Relaxed structures: Sc6Sn2Ge

One point defect at a time was put into Sc6Sn2Ge: Sn-on-Sc antisite (12-fold site); Sc vacancy (11-fold site). The perfect cell has 27 atoms. Its lattice was held, and the atoms relaxed.

Sc6Sn2Ge (P31m), relaxed in r2SCAN:
{"group": "P31m", "cell": {"a": 7.734, "c": 3.93}, "sites": [["Ge", "1a", 0, 0, 0.4999], ["Sc", "3c", 0, 0.2537, 0.9999], ["Sc", "3c", 0, 0.6099, 0.5002], ["Sn", "2b", "1/3", "2/3", 0.9999]]}

Sc6Sn2Ge (P31m), relaxed in PBEsol:
{"group": "P31m", "cell": {"a": 7.681, "c": 3.861}, "sites": [["Ge", "1a", 0, 0, 0.5001], ["Sc", "3c", 0, 0.254, 0.0001], ["Sc", "3c", 0, 0.6087, 0.4999], ["Sn", "2b", "1/3", "2/3", 0]]}

A neutral Sn-on-Sc antisite (12-fold site) in Sc6Sn2Ge (P31m), 27-atom cell, relaxed in r2SCAN:
27
Lattice="-3.8669 6.6976 3.93 -3.8669 -6.6976 3.93 7.7338 0 3.93" pbc="T T T"
Ge -0.197 0 2.066
Sn 0.148 -4.299 3.859
Sc 1.953 0 3.92
Sn 0.148 4.299 3.859
Sn -3.863 -2.239 4
Sc -0.972 -1.686 3.999
Sc -0.972 1.686 3.999
Sn -3.863 2.239 4
Sc -2.266 -4.209 5.753
Sc -2.266 4.209 5.753
Sc 1.589 -2.609 5.931
Ge 0.078 0 5.915
Sc 4.664 0 5.924
Sc 1.589 2.609 5.931
Sc -3.104 0 6.001
Sn 0.029 -4.492 7.843
Sc -0.954 -1.727 7.808
Sn -5.929 0 7.766
Sc -0.954 1.727 7.808
Sn 0.029 4.492 7.843
Sc 2.883 -5.021 7.862
Sc 1.961 0 7.942
Sc 2.883 5.021 7.862
Sc -3.101 0 9.706
Ge -0.24 0 9.722
Sc 1.497 -2.596 9.924
Sc 1.497 2.596 9.924

A neutral Sn-on-Sc antisite (12-fold site) in Sc6Sn2Ge (P31m), 27-atom cell, relaxed in PBEsol:
27
Lattice="-3.8405 6.652 3.8606 -3.8405 -6.652 3.8606 7.6811 0 3.8606" pbc="T T T"
Ge -0.185 0 2.024
Sc 1.944 0 3.842
Sn -3.836 -2.224 3.933
Sc -0.967 -1.677 3.93
Sc -0.967 1.677 3.93
Sn -3.836 2.224 3.933
Sc -2.255 -4.175 5.654
Sc -2.255 4.175 5.654
Sc 1.577 -2.59 5.826
Ge 0.082 0 5.814
Sc 4.632 0 5.825
Sc 1.577 2.59 5.826
Sc -3.066 0 5.881
Sn -3.702 -2.373 7.649
Sn -5.876 0 7.63
Sn -3.702 2.373 7.649
Sc 2.86 -4.981 7.724
Sn 0.027 -4.459 7.706
Sc -0.952 -1.722 7.668
Sc -0.952 1.722 7.668
Sn 0.027 4.459 7.706
Sc 2.86 4.981 7.724
Sc 1.95 0 7.814
Sc -3.081 0 9.54
Ge -0.234 0 9.549
Sc 1.485 -2.589 9.745
Sc 1.485 2.589 9.745

A neutral Sc vacancy (11-fold site) in Sc6Sn2Ge (P31m), 27-atom cell, relaxed in r2SCAN:
26
Lattice="-3.8669 6.6976 3.93 -3.8669 -6.6976 3.93 7.7338 0 3.93" pbc="T T T"
Ge -0.016 0 1.915
Sc -1 -1.673 3.924
Sc 1.958 0 3.937
Sc -1 1.673 3.924
Sn -0.024 -4.466 4.034
Sn -0.024 4.466 4.034
Sc -2.472 -3.976 5.941
Sc 1.502 -2.542 5.864
Sc -3.017 0 5.864
Ge -0.056 0 5.934
Sc 4.709 0 5.903
Sc 1.502 2.542 5.864
Sc -2.472 3.976 5.941
Sc 2.872 -5.034 7.736
Sc 2.872 5.034 7.736
Sn -0.012 -4.43 7.824
Sn 3.872 -2.245 7.816
Sc 1.991 0 7.786
Sn 3.872 2.245 7.816
Sn -0.012 4.43 7.824
Sc -5.7 0 7.937
Sc -0.995 -1.643 7.977
Sc -0.995 1.643 7.977
Sc 1.584 -2.638 9.804
Ge 0.235 0 9.836
Sc 1.584 2.638 9.804

A neutral Sc vacancy (11-fold site) in Sc6Sn2Ge (P31m), 27-atom cell, relaxed in PBEsol:
26
Lattice="-3.8405 6.652 3.8606 -3.8405 -6.652 3.8606 7.6811 0 3.8606" pbc="T T T"
Ge -0.05 0 1.882
Sc 1.939 0 3.834
Sc -1 -1.668 3.861
Sc -1 1.668 3.861
Sn -0.02 -4.441 3.993
Sn -0.02 4.441 3.993
Sc -2.455 -3.941 5.838
Sc 1.5 -2.519 5.754
Sc -3.016 0 5.776
Ge -0.046 0 5.82
Sc 4.668 0 5.779
Sc 1.5 2.519 5.754
Sc -2.455 3.941 5.838
Sc 2.844 -5.003 7.585
Sc 1.995 0 7.638
Sc 2.844 5.003 7.585
Sn -0.014 -4.395 7.672
Sn 3.847 -2.234 7.668
Sn 3.847 2.234 7.668
Sn -0.014 4.395 7.672
Sc -0.988 -1.623 7.84
Sc -5.662 0 7.84
Sc -0.988 1.623 7.84
Sc 1.584 -2.615 9.639
Sc 1.584 2.615 9.639
Ge 0.264 0 9.666
